Relaxed structures: Sn4GeSeTe4

Films of Sn4GeSeTe4 with (11-20) faces were cut to different thicknesses. Each has the bulk's composition, and bare surfaces. The in-plane lattice was held at the bulk's, and all atoms relaxed.

Sn4GeSeTe4 (R3m), relaxed in PBEsol (Quantum ESPRESSO):
{"group": "R3m", "cell": {"a": 4.332, "c": 53.564}, "sites": [["Ge", "3a", 0, 0, 0.998], ["Se", "3a", 0, 0, 0.3014], ["Sn", "3a", 0, 0, 0.204], ["Sn", "3a", 0, 0, 0.3971], ["Sn", "3a", 0, 0, 0.6075], ["Sn", "3a", 0, 0, 0.8006], ["Te", "3a", 0, 0, 0.0963], ["Te", "3a", 0, 0, 0.4996], ["Te", "3a", 0, 0, 0.6925], ["Te", "3a", 0, 0, 0.903]]}

The (11-20) surface of Sn4GeSeTe4 (R3m), 4.3 Å film, relaxed in PBEsol (Quantum ESPRESSO):
20
Lattice="18.0299 -0.0015 0 -1.0401 7.4306 0 0 0 15.1689" pbc="T T F"
Te 12.34 2.933 6.448
Te 15.682 5.909 6.472
Te 7.96 7.394 6.473
Te 4.616 4.433 6.56
Sn 2.382 6.742 6.648
Se 1.489 1.463 6.739
Sn 6.785 2.254 6.735
Sn 14.478 0.754 6.792
Sn 10.112 5.207 6.787
Ge -0.431 3.772 6.857
Ge 0.089 0.056 8.312
Sn 10.632 1.492 8.382
Sn 13.958 4.47 8.377
Se 0.969 5.178 8.43
Sn 6.265 5.969 8.434
Sn 2.903 3.026 8.521
Te 5.136 0.717 8.608
Te 16.202 2.194 8.697
Te 8.48 3.679 8.695
Te 11.82 6.649 8.721

The (11-20) surface of Sn4GeSeTe4 (R3m), 6.5 Å film, relaxed in PBEsol (Quantum ESPRESSO):
30
Lattice="18.0299 -0.0015 0 -1.0401 7.4306 0 0 0 17.3377" pbc="T T F"
Sn 6.579 2.328 6.534
Te 12.454 2.853 6.518
Te 4.756 4.408 6.507
Te 8.092 7.349 6.522
Sn 9.892 5.244 6.586
Te 15.757 5.81 6.583
Sn 2.233 6.902 6.552
Sn 14.328 0.819 6.669
Se 1.541 1.347 6.773
Ge -0.449 4.041 6.885
Ge 0.191 0.028 8.669
Te 5.166 0.679 8.669
Sn 10.706 1.424 8.669
Te 16.203 2.187 8.669
Sn 3.042 2.972 8.669
Te 8.417 3.559 8.669
Sn 13.995 4.37 8.669
Se 1.107 5.318 8.669
Sn 6.351 5.903 8.669
Te 11.739 6.514 8.669
Ge -0.449 4.041 10.452
Se 1.541 1.347 10.565
Sn 14.328 0.819 10.669
Sn 6.579 2.328 10.803
Te 12.454 2.853 10.82
Te 4.756 4.408 10.831
Sn 9.892 5.244 10.751
Te 15.757 5.81 10.754
Sn 2.233 6.902 10.786
Te 8.092 7.349 10.816

The (11-20) surface of Sn4GeSeTe4 (R3m), 8.7 Å film, relaxed in PBEsol (Quantum ESPRESSO):
40
Lattice="18.0299 -0.0015 0 -1.0401 7.4306 0 0 0 19.5066" pbc="T T F"
Te 12.358 2.917 6.342
Te 7.992 7.378 6.342
Te 4.627 4.396 6.386
Te 15.759 5.925 6.493
Sn 14.432 0.796 6.709
Se 1.486 1.398 6.699
Sn 6.753 2.302 6.68
Sn 10.062 5.236 6.709
Sn 2.285 6.725 6.755
Ge -0.419 3.872 6.956
Sn 10.631 1.484 8.31
Sn 13.944 4.463 8.341
Sn 6.266 5.932 8.315
Ge 0.1 0.072 8.392
Sn 2.948 3.002 8.432
Te 5.191 0.724 8.638
Te 16.167 2.18 8.69
Te 8.494 3.673 8.689
Se 0.984 5.178 8.673
Te 11.808 6.639 8.682
Se 1.504 1.463 10.833
Te 12.328 2.924 10.824
Te 15.647 5.895 10.817
Te 7.974 7.389 10.817
Te 4.671 4.439 10.869
Ge -0.42 3.787 11.114
Sn 2.428 6.718 11.074
Sn 14.464 0.747 11.165
Sn 6.786 2.217 11.191
Sn 10.111 5.199 11.197
Ge 0.101 0.157 12.551
Sn 10.582 1.521 12.798
Sn 2.805 3.01 12.752
Sn 13.912 4.511 12.798
Se 0.966 5.113 12.807
Sn 6.233 6.017 12.826
Te 16.279 2.21 13.013
Te 5.147 0.681 13.121
Te 8.513 3.663 13.164
Te 11.838 6.632 13.165
